Relaxed structures: FeAg3F7

In FeAg3F7, one Ag atom in 9 (7-fold site) was replaced by Cu or Pd. All runs used one cell of 33 atoms, in which the atoms and the lattice relaxed.

FeAg3F7 (Cm), spin-polarized, relaxed in r2SCAN:
{"group": "Cm", "cell": {"a": 7.984, "b": 7.131, "c": 6.216, "beta": 119.99}, "sites": [["Ag", "2a", 0.495, 0.5, 0.9812], ["Ag", "4b", 0.4939, 0.2037, 0.5128], ["F", "2a", 0.1976, 0.5, 0.9275], ["F", "2a", 0.3117, 0, 0.1276], ["F", "2a", 0.4951, 0.5, 0.585], ["F", "4b", 0.1208, 0.298, 0.257], ["F", "4b", 0.3685, 0.1896, 0.7681], ["Fe", "2a", 0.0006, 0.5, 0.0189]]}

FeAg3F7 (Cm), spin-polarized, relaxed in PBEsol:
{"group": "Cm", "cell": {"a": 7.957, "b": 7.087, "c": 6.236, "beta": 118.36}, "sites": [["Ag", "2a", 0.4931, 0.5, 0.9744], ["Ag", "4b", 0.4903, 0.2, 0.5105], ["F", "2a", 0.208, 0.5, 0.9486], ["F", "2a", 0.3026, 0, 0.106], ["F", "2a", 0.4924, 0.5, 0.58], ["F", "4b", 0.1122, 0.2982, 0.2592], ["F", "4b", 0.3809, 0.1882, 0.7726], ["Fe", "2a", 0.0037, 0.5, 0.0227]]}

Pd substituting for Ag (7-fold site) in FeAg3F7 (Cm), 1 in 9, spin-polarized, relaxed in r2SCAN:
33
Lattice="0 7.1128 0 -4.9906 0 -5.2827 -6.9301 -3.5564 5.7213" pbc="T T T"
Pd -4.958 0 -4.853
F -4.706 2.132 -4.241
F -4.706 4.981 -4.241
F -5.881 0 -2.985
Ag -6.502 2.141 -2.578
Ag -6.502 4.971 -2.578
F -4.055 1.422 -1.215
F -4.055 5.691 -1.215
F -8.302 2.134 -1.02
F -8.302 4.979 -1.02
F -6.131 3.556 -0.544
F -10.096 0 -0.385
F -1.949 0 -0.386
Fe -3.854 0 0.085
Fe -7.925 3.556 0.209
Ag -4.037 3.556 0.206
Ag -7.997 0 0.447
F -1.828 3.556 0.354
F -5.703 0 0.598
F -9.764 3.556 0.946
F -3.543 -1.346 1.444
F -3.543 1.346 1.444
F -7.571 -2.203 1.543
F -7.571 2.203 1.543
F -5.133 3.556 2.339
F -9.25 0 2.601
Ag -5.355 -1.451 2.82
Ag -5.355 1.451 2.82
Ag -9.263 -2.119 3.069
Ag -9.263 2.119 3.069
F -7.164 -1.439 4.207
F -7.164 1.439 4.207
Fe -6.942 0 5.483

Pd substituting for Ag (7-fold site) in FeAg3F7 (Cm), 1 in 9, spin-polarized, relaxed in PBEsol:
33
Lattice="0 7.0752 0 -5.0527 0 -5.4628 -6.8374 -3.5376 5.7473" pbc="T T T"
Pd -5 0 -4.844
F -4.952 2.122 -4.419
F -4.952 4.953 -4.419
F -5.983 0 -3.01
Ag -6.668 2.15 -2.742
Ag -6.668 4.926 -2.742
F -3.901 1.409 -1.295
F -3.901 5.666 -1.295
F -8.329 -2.096 -1.116
F -8.329 2.096 -1.116
F -6.152 3.538 -0.712
F -10.103 0 -0.226
F -1.883 0 -0.241
Fe -3.803 0 0.008
Fe -7.927 3.538 0.089
F -1.85 3.538 0.064
Ag -4.064 3.538 0.152
Ag -7.957 0 0.345
F -5.673 0 0.418
F -9.742 3.538 0.855
F -7.54 -2.206 1.44
F -3.569 -1.34 1.409
F -3.569 1.34 1.409
F -7.54 2.206 1.44
F -5.057 3.538 2.295
F -9.093 0 2.507
Ag -5.306 -1.409 2.752
Ag -5.306 1.409 2.752
Ag -9.083 -2.119 3.029
Ag -9.083 2.119 3.029
F -6.964 -1.389 4.162
F -6.964 1.389 4.162
Fe -6.872 0 5.489
